Relaxed structures: ZrCuGaGe

One point defect at a time was put into ZrCuGaGe: Ge vacancy; Cu-on-Zr antisite; H interstitial. The perfect cell has 32 atoms. Its lattice was held, and the atoms relaxed.

ZrCuGaGe (P4/nmm), relaxed in r2SCAN:
{"group": "P4/nmm", "origin": 2, "cell": {"a": 3.827, "c": 9.032}, "sites": [["Cu", "2a", 0.25, 0.75, 0], ["Ga", "2b", 0.25, 0.75, 0.5], ["Ge", "2c", 0.25, 0.25, 0.8167], ["Zr", "2c", 0.25, 0.25, 0.2471]]}

ZrCuGaGe (P4/nmm), relaxed in PBEsol:
{"group": "P4/nmm", "origin": 2, "cell": {"a": 3.809, "c": 8.891}, "sites": [["Cu", "2a", 0.25, 0.75, 0], ["Ga", "2b", 0.25, 0.75, 0.5], ["Ge", "2c", 0.25, 0.25, 0.813], ["Zr", "2c", 0.25, 0.25, 0.2463]]}

A neutral Ge vacancy in ZrCuGaGe (P4/nmm), 32-atom cell, relaxed in r2SCAN:
{"group": "I4mm", "cell": {"a": 7.653, "c": 18.065}, "sites": [["Cu", "8d", 0, 0.2392, 0.4973], ["Cu", "8d", 0, 0.2504, 0.9998], ["Ga", "8d", 0, 0.2462, 0.2532], ["Ga", "8d", 0, 0.2492, 0.7513], ["Ge", "2a", 0, 0, 0.9061], ["Ge", "4b", 0, 0.5, 0.4076], ["Ge", "8c", 0.2492, 0.2492, 0.5901], ["Zr", "2a", 0, 0, 0.1207], ["Zr", "2a", 0, 0, 0.6226], ["Zr", "4b", 0, 0.5, 0.125], ["Zr", "8c", 0.2493, 0.2493, 0.8781]]}

A neutral Ge vacancy in ZrCuGaGe (P4/nmm), 32-atom cell, relaxed in PBEsol:
{"group": "I4mm", "cell": {"a": 7.619, "c": 17.783}, "sites": [["Cu", "8d", 0, 0.2402, 0.4978], ["Cu", "8d", 0, 0.2496, 0.9996], ["Ga", "8d", 0, 0.2468, 0.2527], ["Ga", "8d", 0, 0.2496, 0.7512], ["Ge", "2a", 0, 0, 0.9023], ["Ge", "4b", 0, 0.5, 0.4058], ["Ge", "8c", 0.2496, 0.2496, 0.5923], ["Zr", "2a", 0, 0, 0.1206], ["Zr", "2a", 0, 0, 0.6221], ["Zr", "4b", 0, 0.5, 0.1239], ["Zr", "8c", 0.2499, 0.2499, 0.3787]]}

A neutral Cu-on-Zr antisite in ZrCuGaGe (P4/nmm), 32-atom cell, relaxed in r2SCAN:
{"group": "I4mm", "cell": {"a": 7.653, "c": 18.065}, "sites": [["Cu", "2a", 0, 0, 0.1474], ["Cu", "8d", 0, 0.2492, 0.0004], ["Cu", "8d", 0, 0.253, 0.4994], ["Ga", "8d", 0, 0.2517, 0.7473], ["Ga", "8d", 0, 0.2517, 0.2509], ["Ge", "2a", 0, 0, 0.4125], ["Ge", "2a", 0, 0, 0.9079], ["Ge", "4b", 0, 0.5, 0.4057], ["Ge", "8c", 0.2459, 0.2459, 0.089], ["Zr", "2a", 0, 0, 0.6261], ["Zr", "4b", 0, 0.5, 0.1221], ["Zr", "8c", 0.2491, 0.2491, 0.8756]]}

A neutral Cu-on-Zr antisite in ZrCuGaGe (P4/nmm), 32-atom cell, relaxed in PBEsol:
{"group": "I4mm", "cell": {"a": 7.619, "c": 17.783}, "sites": [["Cu", "2a", 0, 0, 0.1417], ["Cu", "8d", 0, 0.2477, 0.0007], ["Cu", "8d", 0, 0.2531, 0.4998], ["Ga", "8d", 0, 0.2511, 0.2501], ["Ga", "8d", 0, 0.2515, 0.7476], ["Ge", "2a", 0, 0, 0.4108], ["Ge", "2a", 0, 0, 0.9059], ["Ge", "4b", 0, 0.5, 0.4047], ["Ge", "8c", 0.2453, 0.2453, 0.0918], ["Zr", "2a", 0, 0, 0.6253], ["Zr", "4b", 0, 0.5, 0.1217], ["Zr", "8c", 0.2497, 0.2497, 0.8758]]}

A neutral H interstitial in ZrCuGaGe (P4/nmm), 32-atom cell, relaxed in r2SCAN:
{"group": "I4mm", "cell": {"a": 7.653, "c": 18.065}, "sites": [["Cu", "8d", 0, 0.2487, 0.7488], ["Cu", "8d", 0, 0.2506, 0.2481], ["Ga", "8d", 0, 0.2438, 0.9999], ["Ga", "8d", 0, 0.2666, 0.4957], ["Ge", "2a", 0, 0, 0.3378], ["Ge", "2a", 0, 0, 0.8409], ["Ge", "4b", 0, 0.5, 0.3385], ["Ge", "8c", 0.2493, 0.2493, 0.6567], ["H", "2a", 0, 0, 0.5165], ["Zr", "2a", 0, 0, 0.1257], ["Zr", "2a", 0, 0, 0.6239], ["Zr", "4b", 0, 0.5, 0.1248], ["Zr", "8c", 0.2493, 0.2493, 0.3726]]}

A neutral H interstitial in ZrCuGaGe (P4/nmm), 32-atom cell, relaxed in PBEsol:
{"group": "I4mm", "cell": {"a": 7.619, "c": 17.783}, "sites": [["Cu", "8d", 0, 0.2487, 0.7486], ["Cu", "8d", 0, 0.2501, 0.2483], ["Ga", "8d", 0, 0.2443, 0.9997], ["Ga", "8d", 0, 0.2657, 0.4961], ["Ge", "2a", 0, 0, 0.3407], ["Ge", "2a", 0, 0, 0.8425], ["Ge", "4b", 0, 0.5, 0.3403], ["Ge", "8c", 0.2495, 0.2495, 0.6551], ["H", "2a", 0, 0, 0.5144], ["Zr", "2a", 0, 0, 0.1259], ["Zr", "2a", 0, 0, 0.6237], ["Zr", "4b", 0, 0.5, 0.1253], ["Zr", "8c", 0.2496, 0.2496, 0.3722]]}
